Relaxed structures from a DFT study of Ag on In's site in InP (F-43m)

They can include metastable forms and reference structures, such as a clean host or a free molecule. Learned potentials proposed many of the starting structures, and made any amorphous part.

A periodic cell (1 Ag, 26 In and 27 P atoms, net moment 2 μB), relaxed in HSE06:
54
Lattice="-8.8286 0 8.8286 0 8.8286 8.8286 -8.8286 8.8286 0" pbc="T T T"
In -2.941 0.032 2.941
In -5.889 2.959 2.938
In -8.826 5.915 2.945
P -4.414 4.414 4.415
P -7.345 7.356 4.428
P -10.295 10.302 4.427
In -5.89 0.033 5.885
In -2.939 2.964 5.889
In -11.767 5.882 5.891
In -5.894 5.873 5.896
In -8.825 8.828 5.892
P -4.422 7.361 7.345
P -7.367 4.382 7.358
P -10.294 7.348 7.363
P -13.231 10.301 7.361
P -7.359 10.304 7.361
P -10.295 13.259 7.36
Ag -8.827 0.029 8.83
In -14.717 5.916 8.835
In -8.829 5.868 8.828
In -2.934 5.926 8.819
In -11.766 8.828 8.833
In -5.889 8.829 8.826
In -14.735 11.742 8.838
In -8.827 11.787 8.83
P -10.298 4.382 10.292
P -13.23 7.356 10.312
P -7.363 7.35 10.294
P -16.19 10.217 10.299
P -10.296 10.305 10.298
P -4.421 10.303 10.294
P -13.24 13.243 10.295
P -7.358 13.258 10.301
P -10.273 16.219 10.292
In -11.762 5.873 11.763
In -5.893 5.885 11.764
In -14.703 8.843 11.784
In -8.832 8.829 11.768
In -17.644 11.743 11.753
In -11.77 11.78 11.771
P -10.313 7.36 13.233
P -13.243 10.313 13.243
P -7.363 10.306 13.234
P -16.189 13.243 13.245
P -10.297 13.244 13.241
P -13.243 16.176 13.243
In -8.835 5.924 14.718
In -11.773 8.859 14.711
In -8.864 11.738 14.732
In -14.715 11.78 14.716
P -10.283 10.22 16.199
P -13.245 13.244 16.19
P -16.196 16.22 16.209
In -11.751 11.737 17.625

A periodic cell (1 Ag, 26 In and 27 P atoms, charge -2), relaxed in HSE06:
54
Lattice="-8.8286 0 8.8286 0 8.8286 8.8286 -8.8286 8.8286 0" pbc="T T T"
P -4.415 4.42 4.415
P -7.358 7.356 4.395
P -10.306 10.304 4.402
In -5.893 5.904 5.891
In -8.83 8.832 5.867
In -11.764 11.78 5.891
P -13.254 10.305 7.35
P -7.351 4.398 7.352
P -10.299 7.353 7.357
P -4.396 7.355 7.359
P -7.356 10.298 7.357
P -10.299 13.263 7.358
Ag -8.825 0.005 8.831
In -8.828 5.868 8.828
In -11.79 8.833 8.826
In -5.869 8.832 8.83
In -8.829 11.792 8.828
In -14.747 11.741 8.877
In -11.741 14.75 8.884
P -10.304 4.4 10.306
P -13.26 7.356 10.299
P -7.356 7.353 10.302
P -16.233 10.262 10.252
P -10.299 10.298 10.301
P -4.401 10.303 10.308
P -13.244 13.235 10.293
P -7.357 13.264 10.299
P -10.27 16.226 10.269
In -14.753 8.89 11.731
In -17.608 11.741 11.738
In -8.886 14.751 11.739
In -11.745 17.612 11.745
In -11.767 5.904 11.765
In -8.827 8.833 11.79
In -11.784 11.778 11.787
In -5.895 11.779 11.763
In -14.708 14.701 11.778
P -13.24 10.278 13.245
P -16.194 13.236 13.242
P -10.288 13.234 13.248
P -13.241 16.182 13.243
P -10.299 7.355 13.262
P -7.348 10.303 13.257
In -14.7 11.778 14.701
In -11.777 14.699 14.707
In -17.602 14.752 14.746
In -14.739 17.611 14.739
In -11.731 8.889 14.756
In -8.879 11.736 14.751
P -10.247 10.255 16.241
P -13.237 13.234 16.197
P -16.216 16.227 16.216
In -11.736 11.738 17.609
In -14.745 14.751 17.599

A periodic cell (1 Ag, 26 In and 27 P atoms, charge -1, net moment 1 μB), relaxed in HSE06:
54
Lattice="-8.8286 0 8.8286 0 8.8286 8.8286 -8.8286 8.8286 0" pbc="T T T"
In -2.896 0.007 2.895
In -5.88 2.934 2.947
P -4.414 4.418 4.412
P -7.352 7.362 4.4
P -10.287 10.307 4.398
In -5.936 0.006 5.928
In -2.955 2.932 5.876
In -5.89 5.902 5.886
In -8.825 8.832 5.874
P -4.397 7.358 7.347
P -7.348 10.303 7.35
P -10.31 13.228 7.345
P -7.356 4.414 7.355
P -10.302 7.361 7.355
P -13.261 10.304 7.371
In -8.83 5.885 8.828
Ag -17.639 8.827 8.841
In -11.784 8.831 8.832
In -5.872 8.829 8.819
In -8.832 11.774 8.824
In -11.755 14.727 8.834
In -14.75 11.768 8.875
P -10.303 4.411 10.3
P -13.26 7.362 10.303
P -7.354 7.362 10.3
P -16.227 10.268 10.264
P -10.307 10.304 10.306
P -4.399 10.305 10.285
P -7.351 13.226 10.305
P -13.241 13.252 10.299
P -10.249 16.173 10.252
In -14.744 8.891 11.742
In -17.61 11.77 11.738
In -11.771 5.903 11.763
In -5.878 5.897 11.776
In -8.837 8.828 11.78
In -11.783 11.785 11.785
In -8.837 14.724 11.757
P -13.238 10.291 13.245
P -16.182 13.251 13.242
P -10.296 13.25 13.245
P -13.241 16.213 13.243
P -10.308 7.358 13.256
P -7.372 10.305 13.253
In -11.735 8.892 14.747
In -14.698 11.785 14.702
In -8.877 11.762 14.749
In -17.649 14.723 14.724
In -11.778 14.721 14.707
P -10.244 10.255 16.233
P -13.238 13.25 16.191
P -16.237 16.171 16.229
In -11.731 11.758 17.605
In -14.732 14.725 17.645

A periodic cell (1 Ag, 26 In and 27 P atoms, charge +2, net moment 2 μB), relaxed in HSE06:
54
Lattice="-8.8286 0 8.8286 0 8.8286 8.8286 -8.8286 8.8286 0" pbc="T T T"
In -2.804 2.896 0.22
In -6.229 8.801 2.604
In -5.849 2.908 2.978
In -0.111 3.112 3.002
In -11.728 8.771 2.986
P -7.47 7.367 4.312
P -4.428 4.465 4.399
P -10.317 10.331 4.399
In -3.382 8.604 5.448
In -5.894 6.009 5.785
In -2.968 2.977 5.858
In -0.031 5.88 5.897
In -14.671 8.77 5.924
In -8.868 8.846 5.857
In -5.919 11.74 5.868
In -8.609 2.893 6.028
P -7.311 4.61 7.336
P -10.328 7.372 7.329
P -13.257 10.33 7.336
P -7.384 10.284 7.333
P -10.312 13.222 7.345
P -4.417 7.401 7.367
P -9.321 1.719 8.339
In -5.821 3.11 8.716
In -2.928 5.878 8.802
In -8.818 6.02 8.84
In -11.802 8.846 8.787
In -5.9 8.892 8.828
In -8.844 11.753 8.813
In -5.817 14.501 8.792
Ag -8.61 17.125 9.045
P -16.566 10.678 9.915
P -13.351 7.372 10.186
P -10.324 4.612 10.345
P -7.326 7.416 10.332
P -10.324 10.284 10.271
P -7.341 13.139 10.316
P -13.236 13.268 10.316
P -4.37 10.231 10.354
P -10.312 16.006 10.398
In -11.787 11.737 11.742
In -5.879 5.92 11.777
In -11.877 6.013 11.759
In -8.831 8.893 11.757
In -8.864 14.498 11.846
P -13.524 10.298 12.963
P -10.294 7.402 13.238
P -16.172 13.271 13.247
P -7.303 10.231 13.286
P -13.18 16.091 13.303
P -10.286 13.004 13.384
In -11.72 14.597 14.766
P -13.105 13.006 16.199
P -16.091 16.008 16.168

A periodic cell (27 In and 27 P atoms), relaxed in DD-RSH-CAM:
54
Lattice="-8.8286 0 8.8286 0 8.8286 8.8286 -8.8286 8.8286 0" pbc="T T T"
In -2.943 0.002 2.942
In -5.886 2.945 2.943
In -8.829 5.888 2.942
P -4.414 4.412 4.415
P -7.356 7.355 4.415
P -10.3 10.298 4.415
In -5.886 0.002 5.886
In -8.829 2.945 5.886
In -2.943 2.945 5.885
In -11.771 5.889 5.886
In -5.886 5.888 5.885
In -8.829 8.831 5.885
In -5.887 11.773 5.886
P -7.356 4.412 7.357
P -10.299 7.356 7.358
P -4.414 7.355 7.357
P -13.242 10.298 7.357
P -7.358 10.297 7.358
P -10.3 13.241 7.357
In -8.829 0.002 8.828
In -11.771 2.945 8.828
In -5.886 2.945 8.828
In -14.715 5.888 8.828
In -8.829 5.887 8.828
In -2.943 5.888 8.828
In -11.773 8.831 8.828
In -5.885 8.831 8.828
In -8.829 11.774 8.828
P -10.3 4.412 10.301
P -13.242 7.355 10.301
P -7.357 7.356 10.3
P -16.186 10.297 10.3
P -10.299 10.297 10.3
P -4.414 10.298 10.301
P -13.242 13.241 10.3
P -7.356 13.241 10.301
P -10.299 16.184 10.3
In -8.829 2.945 11.771
In -11.772 5.888 11.771
In -5.887 5.889 11.771
In -14.715 8.831 11.771
In -8.829 8.831 11.772
In -11.771 11.773 11.77
P -10.3 7.355 13.243
P -13.242 10.297 13.243
P -7.356 10.298 13.243
P -16.186 13.241 13.243
P -10.299 13.241 13.243
P -13.242 16.184 13.243
In -8.829 5.888 14.714
In -11.771 8.831 14.714
P -10.299 10.297 16.187
P -13.242 13.241 16.186
P -16.186 16.184 16.186

A periodic cell (1 Ag, 26 In and 27 P atoms, charge +2), relaxed in DD-RSH-CAM:
54
Lattice="-8.8286 0 8.8286 0 8.8286 8.8286 -8.8286 8.8286 0" pbc="T T T"
In -5.906 2.979 2.926
In -8.829 5.935 2.94
In -2.941 5.857 2.928
In -8.848 11.72 2.922
In -2.985 0.042 2.963
In -5.858 8.812 2.972
P -4.422 4.402 4.409
P -7.354 7.345 4.437
P -10.311 10.284 4.435
In -5.87 0.04 5.843
In -2.943 2.976 5.886
In -5.903 5.858 5.89
In -8.835 8.823 5.898
In -5.909 11.775 5.89
P -4.449 7.353 7.338
P -13.224 10.282 7.346
P -7.382 4.359 7.357
P -10.303 7.331 7.355
P -7.375 10.299 7.359
P -10.3 13.268 7.358
In -5.911 2.89 8.803
In -14.723 5.936 8.832
In -8.84 5.864 8.819
In -2.947 5.943 8.8
In -11.761 8.823 8.823
In -5.915 8.826 8.819
In -2.941 11.721 8.816
In -8.835 11.797 8.823
Ag -8.828 17.643 8.828
P -10.3 4.359 10.279
P -13.221 7.344 10.303
P -7.377 7.334 10.283
P -16.185 10.159 10.305
P -10.299 10.3 10.281
P -4.45 10.289 10.293
P -13.252 13.223 10.28
P -7.372 13.271 10.287
P -10.299 16.256 10.297
In -5.914 5.871 11.741
In -8.84 8.827 11.745
In -11.767 11.776 11.747
P -10.321 7.351 13.21
P -13.25 10.32 13.235
P -7.367 10.29 13.21
P -16.203 13.224 13.236
P -10.305 13.226 13.23
P -13.255 16.131 13.231
In -8.853 5.939 14.705
In -11.803 8.833 14.683
In -8.851 11.721 14.717
In -11.769 14.7 14.718
P -10.302 10.164 16.185
P -13.254 13.224 16.183
P -16.192 16.253 16.185

A periodic cell (1 Ag, 26 In and 27 P atoms, charge +1, net moment 1 μB), relaxed in DD-RSH-CAM:
54
Lattice="-8.8286 0 8.8286 0 8.8286 8.8286 -8.8286 8.8286 0" pbc="T T T"
In -2.94 0.048 2.934
In -5.891 2.963 2.936
In -8.823 5.919 2.941
P -4.418 4.41 4.411
P -7.346 7.356 4.423
P -10.294 10.302 4.425
In -5.897 0.049 5.884
In -2.944 2.967 5.885
In -11.77 5.898 5.888
In -5.893 5.881 5.89
In -8.823 8.833 5.89
P -4.424 7.362 7.341
P -7.372 4.387 7.354
P -10.297 7.354 7.361
P -13.235 10.3 7.362
P -7.36 10.307 7.357
P -10.299 13.253 7.355
Ag -8.826 0.015 8.83
In -5.91 2.928 8.831
In -14.721 5.922 8.836
In -8.832 5.88 8.825
In -2.936 5.93 8.81
In -11.768 8.834 8.833
In -5.893 8.834 8.819
In -8.83 11.791 8.827
P -10.301 4.387 10.288
P -13.235 7.357 10.31
P -7.367 7.355 10.29
P -16.199 10.216 10.291
P -10.3 10.307 10.296
P -4.422 10.304 10.284
P -13.246 13.246 10.294
P -7.359 13.252 10.299
P -10.273 16.215 10.287
In -8.821 2.93 11.752
In -11.769 5.882 11.763
In -5.895 5.899 11.761
In -8.838 8.835 11.763
In -14.707 8.854 11.781
In -11.773 11.788 11.766
P -10.318 7.361 13.231
P -13.246 10.316 13.24
P -7.373 10.307 13.232
P -16.188 13.247 13.242
P -10.305 13.249 13.236
P -13.246 16.184 13.239
In -8.843 5.929 14.715
In -11.774 8.87 14.71
In -14.717 11.788 14.715
In -8.871 11.755 14.729
P -10.277 10.213 16.204
P -13.247 13.249 16.184
P -16.202 16.217 16.207
In -11.753 11.754 17.62

A periodic cell (1 Ag, 26 In and 27 P atoms, net moment 2 μB), relaxed in DD-RSH-CAM:
54
Lattice="-8.8286 0 8.8286 0 8.8286 8.8286 -8.8286 8.8286 0" pbc="T T T"
In -2.943 0.033 2.942
In -5.889 2.96 2.938
In -8.826 5.914 2.946
P -4.414 4.414 4.415
P -7.344 7.356 4.428
P -10.296 10.303 4.428
In -5.888 0.034 5.883
In -2.939 2.964 5.889
In -11.767 5.882 5.891
In -5.894 5.873 5.896
In -8.824 8.827 5.891
P -4.422 7.362 7.343
P -7.367 4.382 7.357
P -10.294 7.349 7.363
P -13.23 10.302 7.361
P -7.359 10.304 7.361
P -10.295 13.26 7.36
Ag -8.825 0.021 8.833
In -14.716 5.916 8.835
In -8.829 5.867 8.828
In -2.935 5.925 8.818
In -11.766 8.827 8.833
In -5.889 8.828 8.826
In -14.735 11.743 8.838
In -8.827 11.788 8.83
P -10.298 4.382 10.292
P -13.23 7.357 10.313
P -7.364 7.351 10.294
P -16.189 10.223 10.299
P -10.296 10.305 10.298
P -4.421 10.305 10.294
P -13.241 13.242 10.295
P -7.358 13.259 10.301
P -10.28 16.215 10.298
In -11.762 5.873 11.763
In -5.893 5.885 11.763
In -14.703 8.845 11.784
In -8.832 8.829 11.768
In -17.644 11.744 11.753
In -11.769 11.78 11.771
P -10.314 7.361 13.234
P -13.243 10.314 13.243
P -7.363 10.307 13.234
P -16.189 13.243 13.245
P -10.297 13.244 13.241
P -13.243 16.175 13.243
In -8.835 5.924 14.717
In -11.772 8.862 14.713
In -8.866 11.738 14.733
In -14.715 11.78 14.717
P -10.281 10.221 16.201
P -13.245 13.244 16.19
P -16.19 16.215 16.202
In -11.75 11.737 17.624

A periodic cell (1 Ag, 26 In and 27 P atoms, charge -2), relaxed in DD-RSH-CAM:
54
Lattice="-8.8286 0 8.8286 0 8.8286 8.8286 -8.8286 8.8286 0" pbc="T T T"
P -4.415 4.421 4.415
P -7.357 7.356 4.394
P -10.306 10.305 4.402
In -5.893 5.904 5.89
In -8.83 8.832 5.866
In -11.764 11.78 5.891
P -13.255 10.305 7.349
P -7.35 4.398 7.351
P -10.299 7.353 7.357
P -4.396 7.355 7.359
P -7.357 10.298 7.357
P -10.299 13.264 7.358
In -8.828 5.867 8.828
Ag -17.654 8.832 8.832
In -11.79 8.832 8.826
In -5.868 8.832 8.83
In -8.829 11.793 8.828
In -14.746 11.742 8.877
In -11.742 14.749 8.885
P -10.305 4.4 10.307
P -13.261 7.356 10.299
P -7.357 7.354 10.302
P -16.232 10.265 10.254
P -10.299 10.298 10.301
P -4.401 10.304 10.309
P -13.244 13.235 10.293
P -7.357 13.266 10.299
P -10.273 16.224 10.272
In -14.753 8.89 11.732
In -17.608 11.742 11.739
In -8.887 14.749 11.74
In -11.747 17.612 11.747
In -11.767 5.904 11.766
In -8.827 8.833 11.791
In -11.784 11.777 11.787
In -5.895 11.78 11.763
In -14.708 14.701 11.778
P -13.24 10.277 13.245
P -16.194 13.236 13.242
P -10.287 13.233 13.248
P -13.241 16.181 13.243
P -10.3 7.355 13.263
P -7.348 10.304 13.257
In -14.7 11.778 14.701
In -11.776 14.698 14.707
In -17.601 14.75 14.745
In -14.737 17.611 14.738
In -11.731 8.889 14.756
In -8.879 11.737 14.751
P -10.248 10.257 16.24
P -13.237 13.234 16.197
P -16.212 16.225 16.213
In -11.737 11.739 17.609
In -14.744 14.749 17.598

A periodic cell (1 Ag, 26 In and 27 P atoms, charge -1, net moment 1 μB), relaxed in DD-RSH-CAM:
54
Lattice="-8.8286 0 8.8286 0 8.8286 8.8286 -8.8286 8.8286 0" pbc="T T T"
Ag -8.809 8.818 0.013
In -2.898 0.009 2.897
In -5.88 2.934 2.947
P -4.414 4.418 4.411
P -7.35 7.363 4.399
P -10.286 10.309 4.398
In -5.934 0.009 5.926
In -2.955 2.932 5.876
In -5.89 5.902 5.885
In -8.825 8.832 5.873
P -4.397 7.359 7.345
P -7.348 10.303 7.35
P -10.311 13.227 7.344
P -7.355 4.413 7.354
P -10.301 7.361 7.356
P -13.262 10.306 7.372
In -8.83 5.883 8.828
In -11.784 8.831 8.832
In -5.872 8.829 8.819
In -8.831 11.774 8.824
In -11.757 14.726 8.833
In -14.75 11.769 8.877
P -10.304 4.41 10.301
P -13.261 7.363 10.304
P -7.355 7.362 10.299
P -16.228 10.269 10.263
P -10.307 10.304 10.306
P -4.399 10.307 10.284
P -7.351 13.227 10.305
P -13.241 13.253 10.3
P -10.257 16.17 10.259
In -14.745 8.894 11.742
In -17.608 11.771 11.738
In -11.771 5.903 11.763
In -5.878 5.898 11.776
In -8.837 8.828 11.781
In -11.783 11.785 11.785
In -8.837 14.723 11.759
P -13.238 10.29 13.246
P -16.181 13.252 13.242
P -10.296 13.251 13.246
P -13.241 16.214 13.244
P -10.31 7.359 13.257
P -7.373 10.307 13.253
In -11.734 8.894 14.748
In -14.698 11.784 14.702
In -17.65 14.722 14.722
In -11.778 14.722 14.707
In -8.879 11.762 14.75
P -10.242 10.254 16.236
P -13.238 13.25 16.19
P -16.23 16.168 16.222
In -11.73 11.758 17.603
In -14.73 14.724 17.646

A periodic cell (1 Ag, 26 In and 27 P atoms, charge +2, net moment 2 μB), relaxed in DD-RSH-CAM:
54
Lattice="-8.8286 0 8.8286 0 8.8286 8.8286 -8.8286 8.8286 0" pbc="T T T"
In -2.8 2.889 0.218
In -6.238 8.809 2.596
In -5.85 2.907 2.978
In -11.731 8.773 2.988
P -7.469 7.37 4.307
P -4.429 4.466 4.399
P -10.315 10.332 4.398
In -3.371 8.627 5.46
In -5.892 6.015 5.784
In -2.969 2.976 5.857
In -0.031 5.88 5.897
In -14.668 8.772 5.921
In -8.868 8.845 5.855
In -5.917 11.738 5.868
In -8.611 2.885 6.032
P -7.312 4.613 7.333
P -10.329 7.373 7.329
P -13.258 10.331 7.337
P -7.386 10.284 7.332
P -10.313 13.221 7.345
P -4.412 7.406 7.368
P -9.324 1.709 8.337
In -5.822 3.111 8.717
In -2.927 5.878 8.802
In -8.818 6.021 8.84
In -11.803 8.846 8.788
In -5.9 8.893 8.826
In -8.843 11.754 8.813
In -5.812 14.496 8.789
Ag -8.609 17.108 9.047
P -16.571 10.68 9.909
P -13.357 7.375 10.186
P -10.328 4.615 10.344
P -7.326 7.418 10.333
P -10.325 10.284 10.27
P -7.34 13.141 10.317
P -13.235 13.268 10.319
P -4.371 10.23 10.353
P -10.32 16.001 10.41
In -11.787 11.735 11.743
In -8.939 3.114 11.829
In -5.878 5.922 11.777
In -11.878 6.019 11.761
In -8.832 8.893 11.757
In -8.866 14.492 11.852
P -13.531 10.299 12.956
P -10.294 7.407 13.243
P -16.169 13.271 13.248
P -7.304 10.231 13.284
P -13.178 16.09 13.305
P -10.288 12.996 13.391
In -11.719 14.595 14.767
P -13.099 12.998 16.197
P -16.08 16.003 16.16
